Relaxed structures: Mo2O3

The outermost plane of O on both faces of a (10-11) film of Mo2O3 was replaced by S or Se. The film has 25 atoms in its cell. They relaxed, at the in-plane lattice that an earlier step gave it.

A (10-11) film of Mo2O3, about 10 Å thick, relaxed in PBEsol:
25
Lattice="4.6309 0 0 -2.3155 5.7082 0 0 0 22.0916" pbc="T T F"
O 0.886 4.311 6.553
O 3.751 1.673 7.051
Mo 2.102 3.004 7.052
Mo 2.428 0.205 7.459
O -1.479 4.595 7.766
O 1.56 1.906 8.531
Mo -0.017 0.672 8.685
O 0.762 5.034 9.139
Mo 2.332 3.582 9.449
O -0.756 2.286 9.733
O -1.535 5.31 10.366
Mo 0.007 4.013 10.714
O 1.54 2.601 11.046
Mo 0.007 1.189 11.378
O 0.78 5.6 11.726
O -0.756 2.916 12.358
Mo 2.332 1.62 12.643
O 0.762 0.168 12.952
Mo -0.017 4.53 13.406
O 1.56 3.296 13.56
O 3.152 0.607 14.326
Mo 2.428 4.997 14.633
Mo 2.102 2.198 15.04
O -0.88 3.529 15.041
O 0.886 0.891 15.539

A (10-11) film of Mo2O3, about 10 Å thick, relaxed in r2SCAN:
25
Lattice="4.6309 0 0 -2.3155 5.7082 0 0 0 22.0916" pbc="T T F"
O 0.894 4.301 6.472
O 3.764 1.681 7.004
Mo 2.085 2.999 7.034
Mo 2.445 0.21 7.421
O -1.475 4.585 7.736
O 1.561 1.9 8.521
Mo -0.019 0.668 8.663
O 0.751 5.04 9.122
Mo 2.327 3.581 9.436
O -0.757 2.282 9.723
O -1.543 5.312 10.359
Mo 0.002 4.015 10.709
O 1.544 2.601 11.046
Mo 0.002 1.187 11.383
O 0.772 5.598 11.733
O -0.757 2.92 12.369
Mo 2.327 1.621 12.656
O 0.751 0.163 12.97
Mo -0.019 4.534 13.429
O 1.561 3.302 13.57
O 3.156 0.617 14.355
Mo 2.445 4.992 14.671
Mo 2.085 2.203 15.058
O -0.867 3.521 15.088
O 0.894 0.901 15.62

A (10-11) film of Mo2O3, about 10 Å thick, with S for the outermost O, relaxed in PBEsol:
25
Lattice="4.6309 0 0 -2.3155 5.7082 0 0 0 21.9906" pbc="T T F"
S 0.284 3.009 5.452
O 3.153 0.318 6.796
Mo 3.006 2.485 6.846
Mo 0.393 4.127 7.505
O -1.54 4.553 7.578
O 1.324 2.28 8.067
Mo -0.335 1.196 8.157
O 1.013 5.241 9.085
Mo 2.387 3.682 9.362
O -0.692 2.128 9.847
O -1.436 5.307 10.331
Mo 0.134 4.079 10.521
O 1.604 2.601 10.995
Mo 0.134 1.123 11.47
O 0.879 5.604 11.659
O -0.692 3.074 12.144
Mo 2.387 1.52 12.628
O -1.303 5.67 12.905
Mo -0.335 4.006 13.834
O 1.324 2.922 13.924
O 3.091 0.649 14.412
Mo 0.393 1.075 14.485
Mo 3.006 2.717 15.145
O -1.478 4.884 15.194
S 0.284 2.194 16.538

A (10-11) film of Mo2O3, about 10 Å thick, with S for the outermost O, relaxed in r2SCAN:
25
Lattice="4.6309 0 0 -2.3155 5.7082 0 0 0 21.9906" pbc="T T F"
S 0.407 2.853 5.264
Mo 3.147 2.358 6.647
O 3.225 0.171 6.662
Mo 0.42 4.038 7.311
O -1.561 4.304 7.559
O 1.383 2.274 7.957
Mo -0.321 1.167 8.088
O 0.914 5.18 8.991
Mo 2.308 3.696 9.413
O -0.75 2.114 9.771
O -1.539 5.273 10.366
Mo 0.084 4.068 10.554
O 1.551 2.601 10.995
Mo 0.084 1.134 11.437
O 0.776 5.638 11.625
O -0.75 3.088 12.22
Mo 2.308 1.507 12.578
O 0.914 0.022 13
Mo -0.321 4.035 13.902
O 1.383 2.928 14.033
O 3.07 0.898 14.432
Mo 0.42 1.164 14.68
Mo 3.147 2.844 15.344
O -1.405 5.032 15.329
S 0.407 2.349 16.727
